Relaxed structures: Ca2W2N5

Films of Ca2W2N5 were cut with (001) or (110) faces. Each has the bulk's composition, and bare surfaces. Indices refer to the conventional cell of the ordered crystal (C2/m). The in-plane lattice was held at the bulk's, and all atoms relaxed.

The (110) surface of Ca2W2N5 (C2/m), 14.0 Å film, relaxed in r2SCAN:
36
Lattice="5.8374 0.01 0 -1.0769 6.3477 0 0 0 26.5249" pbc="T T F"
Ca 3.29 6.03 6.693
N 4.982 4.389 6.885
N 0.32 0.929 7.788
W 5.094 2.628 7.794
N 3.506 1.929 8.076
N 1.772 5.465 8.265
W -0.005 5.468 8.36
N -0.159 3.545 9.333
Ca 1.936 2.637 9.576
Ca 3.977 0.112 10.13
N -0.562 5.914 10.242
W 4.904 3.902 11.121
N 3.113 4.057 11.116
N -0.301 2.102 11.606
N 2.499 1.195 11.806
W 0.854 0.51 11.937
N -0.119 4.88 12.621
Ca 1.726 3.575 12.974
Ca 4.12 1.76 13.55
N 0.128 0.445 13.904
W 4.993 4.825 14.588
N 3.348 4.14 14.718
N 0.31 3.223 14.919
N 2.734 1.278 15.409
W 0.943 1.433 15.404
N -0.505 5.758 16.282
Ca 1.869 5.223 16.395
Ca 3.911 2.698 16.949
N 0.169 1.78 17.192
W 4.775 6.215 18.165
N 2.997 6.218 18.26
N 2.341 3.406 18.449
W 0.753 2.707 18.73
N -0.311 4.396 18.736
N 0.865 0.946 19.64
Ca 1.48 5.653 19.831

The (110) surface of Ca2W2N5 (C2/m), 14.0 Å film, relaxed in PBEsol:
36
Lattice="5.8011 0.0001 0 -1.081 6.336 0 0 0 26.5249" pbc="T T F"
Ca 3.267 5.96 6.701
N 4.921 4.325 6.905
N 0.281 0.872 7.827
W 5.038 2.571 7.833
N 3.447 1.886 8.15
N 1.756 5.425 8.26
W -0.027 5.411 8.372
N -0.176 3.523 9.359
Ca 1.909 2.628 9.638
Ca 3.95 0.09 10.111
N -0.562 5.881 10.261
W 4.87 3.9 11.144
N 3.072 4.047 11.146
N -0.27 2.113 11.617
N 2.508 1.185 11.791
W 0.854 0.507 11.936
N -0.109 4.879 12.643
Ca 1.704 3.565 12.997
Ca 4.097 1.748 13.528
N 0.11 0.435 13.882
W 4.947 4.806 14.589
N 3.293 4.129 14.734
N 0.27 3.2 14.908
N 2.729 1.267 15.379
W 0.932 1.414 15.381
N -0.519 5.769 16.264
Ca 1.851 5.224 16.414
Ca 3.892 2.685 16.887
N 0.176 1.79 17.166
W -1.053 6.238 18.153
N 2.965 6.224 18.265
N 2.354 3.428 18.375
W 0.763 2.743 18.692
N -0.281 4.442 18.698
N 0.881 0.988 19.62
Ca 1.453 5.69 19.824
